Computed properties of ZrCo5NiSi6 (Cmm2)

This crystal was derived from HfCo6Si6 (P6/mmm; itself made from HfCo6Ge6 by substitution) by replacing Hf by Zr, then replacing 16.7% of the Co by Ni in an ordered pattern.

How was it computed?
The geometry is from PBEsol (VASP, 450 eV cutoff) under symmetry constraints. Single-point runs followed with LAK (VASP). Values from the machine-learned potential MACE-MPA-0 follow a separate relaxation.

Computing times, on virtual CPUs of a shared Intel Xeon server
Method | k-points | One run
PBEsol (VASP) | 7×7×4 | 3.6 min on 8 CPUs
LAK (VASP) | 7×7×4 | 20 min on 12 CPUs
MACE-MPA-0 | n/a | under 1 s on 1 CPU
One run is the wall time to compute the 13-atom cell from scratch, at fixed geometry with those k-points, plus any analysis of its bands, orbitals and charges, which differs between methods.

The density of states is a broadened average over interpolated bands, and can be 20% or more from the value at the Fermi level itself. The spins were started parallel, and another order may lie lower. A review of the runs doubts the spin moment per atom, density of states and formation energy from LAK (VASP), as the run may have ended in a false, metastable or unconverged electronic or spin state.

Where are the atoms?
data_ZrCo5NiSi6
_symmetry_space_group_name_H-M 'Cmm2'
_symmetry_Int_Tables_number 35
_cell_length_a 4.866
_cell_length_b 8.37
_cell_length_c 7.505
_cell_angle_alpha 90
_cell_angle_beta 90
_cell_angle_gamma 90
loop_
_atom_site_label
_atom_site_fract_x
_atom_site_fract_y
_atom_site_fract_z
Si1 0 0.333 0.9983
Si2 0 0.3285 0.5025
Si3 0 0 0.3432
Si4 0 0 0.6559
Ni1 0 0.5 0.252
Co1 0.25 0.25 0.2511
Co2 0 0.5 0.746
Co3 0.25 0.25 0.7504
Zr1 0 0 0.9985

What is known of its stability?
At 0 K, MACE-MPA-0 finds it unstable, with imaginary vibration at the zone centre (down to 65i cm⁻¹). Its PBEsol energy of mixing from ZrCo6Si6 and ZrNi6Si6 in the P6/mmm structure is +4 meV/atom.

What does the calculation predict?
Property | PBEsol | MACE-MPA-0 | LAK
Formation energy (eV/atom) | −0.685 | −0.580 | n/a
Spin moment per atom (μB) | 0.01 | n/a | 0.40
Volume per atom (Å³) | 11.76 | 12.06 | n/a
Density of states within 0.4 eV of E_F (states/eV per atom) | 0.66 | n/a | 0.58

It has no band gap in PBEsol, and the states at the Fermi level are mainly Co d.